Computed properties of Li3HgPCl (R3m)

This crystal was modelled from Li3AuPCl (R3m; itself made from Ag3AuS2 by substitution) by replacing Au by Hg.

The geometry is from PBEsol (VASP, 520 eV cutoff) under symmetry constraints. Values from the machine-learned potential MACE-MPA-0 and PBE (GPAW) follow a separate relaxation.

Computing times, on virtual CPUs of a shared server
Method | k-points | One run
PBEsol (VASP) | 8×8×8 | not given
PBE (GPAW) | 8×8×8 | 1.7 min on 2 CPUs
rSCAN (GPAW) | 8×8×8 | 1.9 min on 6 CPUs
MACE-MPA-0 | n/a | under 1 s on 1 CPU
One run is the wall time to compute the 6-atom cell from scratch, at fixed geometry with those k-points, plus any analysis of its bands, orbitals and charges, which differs between methods.

A machine-learned potential finds that this structure, once disturbed, distorts and gains at least 182 meV per atom. The density of states is a broadened average over interpolated bands, and can be 20% or more from the value at the Fermi level itself. The formation energy's elemental references include orthorhombic P.

The crystal is trigonal (R3m). Its primitive cell in extended XYZ format, in Å:
6
Lattice="-3.4987 2.02 2.9495 0 -4.0399 2.9495 3.4987 2.02 2.9495" pbc="T T T"
Li 0 -2.265 2.119
Li 1.962 1.133 2.119
Li -1.962 1.133 2.119
P 0 0 1.051
Cl 0 0 6.566
Hg 0 0 3.722

Formation energy (eV/atom): PBEsol gives −0.620, MACE-MPA-0 gives −0.696, PBE gives −0.649
Volume per atom (Å³): PBEsol gives 20.84, MACE-MPA-0 gives 21.01, PBE gives 22.21
Density of states at E_F (states/eV per atom): PBEsol gives 0.21, PBE gives 0.24

It has no band gap in PBEsol, and the states at the Fermi level are mainly P p and Hg s.

At 0 K, MACE-MPA-0 finds it unstable, with imaginary vibration at the zone centre (down to 60i cm⁻¹).